Computed properties of YCo2SiAs (I4mm)

YCo2SiAs was built from YCo2SiP (I4mm) by replacing P by As.

r2SCAN: meta-GGA DFT (our DFT code), gave the structure
HSE06: hybrid DFT (our DFT code), relaxed for itself
PBEsol: plane-wave DFT (our DFT code), relaxed for itself

Computing times, on virtual CPUs of a shared AMD EPYC server
Method | k-points | One run
r2SCAN (our DFT code) | 11×11×11 | 2.2 min on 1 CPU
PBEsol (our DFT code) | 11×11×11 | 87 s on 1 CPU
mBEEF (VASP) | 11×11×11 | not given
r2SCAN+rVV10 (our DFT code) | 11×11×11 | 69 s on 1 CPU
HISS (our DFT code) | 9×9×9 | 51 s on 12 CPUs
HSE06 (our DFT code) | 9×9×9 | 58 s on 12 CPUs
PBEsol+DMFT (w2dynamics) | 12×12×12 | not given
One run is the wall time to compute the 5-atom cell from scratch, at fixed geometry with those k-points, plus any analysis of its bands, orbitals and charges, which differs between methods. DMFT's k-points and times are for primitive cells, which can have fewer atoms, and one run covers its bands and all the iterations of its loop.

r2SCAN tends to overstate a metal's moments. HSE06 tends to make a metal's bands too wide and its moments too large, so a GGA is often nearer to measurement. The density of states is a broadened average over interpolated bands, and can be 20% or more from the value at the Fermi level itself. Bulk YCo2SiAs was computed with parallel spins. At its relaxed geometry under PBEsol, one antiparallel start ends within 15 meV per magnetic atom, so the true order is left open. That test may not hold for r2SCAN, which finds much larger moments.

Formation energy (eV/atom): r2SCAN gives −0.787, HSE06 gives −0.756, PBEsol gives −0.863
Spin moment per atom (μB): r2SCAN gives 0.29, HSE06 gives 0.34, PBEsol gives 0.15
Volume per atom (Å³): r2SCAN gives 15.07, HSE06 gives 15.06, PBEsol gives 14.64
Density of states at E_F (states/eV per atom): r2SCAN gives 0.43, HSE06 gives 0.30, PBEsol gives 0.70
Highest phonon at Γ (cm⁻¹): r2SCAN gives 392, PBEsol gives 399

It has no band gap in r2SCAN. It has none in HISS or HSE06 either. Dynamical mean-field theory (PBEsol+DMFT in w2dynamics; U = 7.3 eV and J = 0.88 eV on Co d; a static U of 2 eV on As p) describes the paramagnet at 600 K. Such results depend on U and J, and some true Mott insulators stay metals. The paramagnet is a Fermi liquid. It has a mass enhancement of 1.6 and no large unscreened d moment.

At 0 K, r2SCAN finds no imaginary vibration at the zone centre.

data_YCo2SiAs
_symmetry_space_group_name_H-M 'I4mm'
_symmetry_Int_Tables_number 107
_cell_length_a 3.96
_cell_length_b 3.96
_cell_length_c 9.613
_cell_angle_alpha 90
_cell_angle_beta 90
_cell_angle_gamma 90
loop_
_atom_site_label
_atom_site_fract_x
_atom_site_fract_y
_atom_site_fract_z
Si1 0 0 0.6369
As1 0 0 0.3742
Co1 0 0.5 0.2477
Y1 0 0 0.0033